Relaxed structures: TiSn3S7Se

In TiSn3S7Se, every Ti atom was replaced by Zr, Hf or Pt. Each began in the structure of TiSn3S7Se, and the atoms and the lattice relaxed within its symmetry.

TiSn3S7Se (R3m), relaxed in r2SCAN:
{"group": "R3m", "cell": {"a": 7.454, "c": 17.48}, "sites": [["S", "3a", 0, 0, 0.8746], ["S", "9b", 0.0185, 0.5093, 0.3728], ["S", "9b", 0.1765, 0.353, 0.2116], ["Se", "3a", 0, 0, 0.3682], ["Sn", "9b", 0.1676, 0.3352, 0.4591], ["Ti", "3a", 0, 0, 0.6266]]}

TiSn3S7Se (R3m), relaxed in PBEsol:
{"group": "R3m", "cell": {"a": 7.406, "c": 17.206}, "sites": [["S", "3a", 0, 0, 0.8764], ["S", "9b", 0.0151, 0.5076, 0.3713], ["S", "9b", 0.1755, 0.3511, 0.213], ["Se", "3a", 0, 0, 0.3653], ["Sn", "9b", 0.1674, 0.3347, 0.4592], ["Ti", "3a", 0, 0, 0.628]]}

PtSn3S7Se (R3m), relaxed in r2SCAN:
{"group": "R3m", "cell": {"a": 7.436, "c": 17.644}, "sites": [["Pt", "3a", 0, 0, 0.6257], ["S", "3a", 0, 0, 0.8755], ["S", "9b", 0.0286, 0.5143, 0.3714], ["S", "9b", 0.1815, 0.3629, 0.2134], ["Se", "3a", 0, 0, 0.3675], ["Sn", "9b", 0.1676, 0.3351, 0.459]]}

ZrSn3S7Se (R3m), held on the lattice of TiSn3S7Se, relaxed in r2SCAN:
{"group": "R3m", "cell": {"a": 7.454, "c": 17.477}, "sites": [["S", "3a", 0, 0, 0.8747], ["S", "9b", 0.0062, 0.5031, 0.3763], ["S", "9b", 0.1701, 0.3402, 0.2083], ["Se", "3a", 0, 0, 0.3684], ["Sn", "9b", 0.1677, 0.3353, 0.4591], ["Zr", "3a", 0, 0, 0.626]]}

ZrSn3S7Se (R3m), held on the lattice of TiSn3S7Se, relaxed in PBEsol:
{"group": "R3m", "cell": {"a": 7.406, "c": 17.206}, "sites": [["S", "3a", 0, 0, 0.8765], ["S", "9b", 0.0023, 0.5011, 0.375], ["S", "9b", 0.1684, 0.3369, 0.2096], ["Se", "3a", 0, 0, 0.366], ["Sn", "9b", 0.1675, 0.3351, 0.4591], ["Zr", "3a", 0, 0, 0.6265]]}
